Relaxed structures: FeSi

The crystal structure of FeSi was changed from P213 to wurtzite, CsCl type or rocksalt. The composition was held, and the atoms and the lattice relaxed within each structure's symmetry.

FeSi (Pm-3m), relaxed in PBE (GPAW):
{"group": "Pm-3m", "cell": {"a": 2.771}, "sites": [["Fe", "1a", 0, 0, 0], ["Si", "1b", 0.5, 0.5, 0.5]]}

FeSi (Fm-3m), spin-polarized, not the ground state, unstable to distortion according to a learned potential, relaxed in PBE (GPAW):
{"group": "Fm-3m", "cell": {"a": 4.734}, "sites": [["Fe", "4a", 0, 0, 0], ["Si", "4b", 0, 0, 0.5]]}
